Relaxed structures: BaCaZr2O6

Hydrostatic pressure was applied to BaCaZr2O6. The atoms and the lattice relaxed at each pressure.

BaCaZr2O6 (P4/mmm), at 2 GPa, relaxed in PBE (GPAW):
{"group": "P4/mmm", "cell": {"a": 4.158, "c": 8.312}, "sites": [["Ba", "1a", 0, 0, 0], ["Ca", "1b", 0, 0, 0.5], ["O", "1c", 0.5, 0.5, 0], ["O", "1d", 0.5, 0.5, 0.5], ["O", "4i", 0, 0.5, 0.2612], ["Zr", "2h", 0.5, 0.5, 0.2557]]}

BaCaZr2O6 (P4/mmm), at 4 GPa, relaxed in PBE (GPAW):
{"group": "P4/mmm", "cell": {"a": 4.142, "c": 8.278}, "sites": [["Ba", "1a", 0, 0, 0], ["Ca", "1b", 0, 0, 0.5], ["O", "1c", 0.5, 0.5, 0], ["O", "1d", 0.5, 0.5, 0.5], ["O", "4i", 0, 0.5, 0.2613], ["Zr", "2h", 0.5, 0.5, 0.2556]]}

BaCaZr2O6 (P4/mmm), at 8 GPa, relaxed in PBE (GPAW):
{"group": "P4/mmm", "cell": {"a": 4.111, "c": 8.215}, "sites": [["Ba", "1a", 0, 0, 0], ["Ca", "1b", 0, 0, 0.5], ["O", "1c", 0.5, 0.5, 0], ["O", "1d", 0.5, 0.5, 0.5], ["O", "4i", 0, 0.5, 0.2617], ["Zr", "2h", 0.5, 0.5, 0.2554]]}
